Relaxed structures: Sb

In a sheet of pure Sb, every Sb atom was replaced by P, Ga or Bi. Each began in the structure of Sb, and the atoms and the in-plane lattice relaxed within its symmetry.

A sheet of Bi, relaxed in PBEsol (VASP):
4
Lattice="4.5478 0 0 0 4.8269 0 0 0 15.9677" pbc="T T F"
Bi 0 0.168 6.509
Bi 2.274 2.246 6.509
Bi 2.274 2.581 9.459
Bi 0 4.659 9.459
